Relaxed structures: Co5Pd3

In Co5Pd3, one Co atom in 20 (next to 8 Co and 4 Pd) was replaced by Ni or Zn. All runs used one cell of 32 atoms, in which the atoms and the lattice relaxed.

Ni substituting for Co (next to 8 Co and 4 Pd) in Co5Pd3 (I4/mmm), 1 in 20, spin-polarized, relaxed in PBEsol:
{"group": "I4/mmm", "cell": {"a": 7.315, "c": 14.569}, "sites": [["Co", "2a", 0, 0, 0], ["Co", "4d", 0, 0.5, 0.25], ["Co", "16n", 0, 0.2499, 0.1248], ["Co", "16n", 0, 0.2524, 0.3743], ["Ni", "2b", 0, 0, 0.5], ["Pd", "4c", 0, 0.5, 0], ["Pd", "4e", 0, 0, 0.2503], ["Pd", "8f", 0.25, 0.25, 0.25], ["Pd", "8h", 0.2487, 0.2487, 0.5]]}

Zn substituting for Co (next to 8 Co and 4 Pd) in Co5Pd3 (I4/mmm), 1 in 20, spin-polarized, relaxed in PBEsol:
{"group": "I4/mmm", "cell": {"a": 7.321, "c": 14.645}, "sites": [["Co", "2a", 0, 0, 0], ["Co", "4d", 0, 0.5, 0.25], ["Co", "16n", 0, 0.2489, 0.1251], ["Co", "16n", 0, 0.2614, 0.3721], ["Pd", "4c", 0, 0.5, 0], ["Pd", "4e", 0, 0, 0.2525], ["Pd", "8f", 0.25, 0.25, 0.25], ["Pd", "8h", 0.2499, 0.2499, 0.5], ["Zn", "2b", 0, 0, 0.5]]}
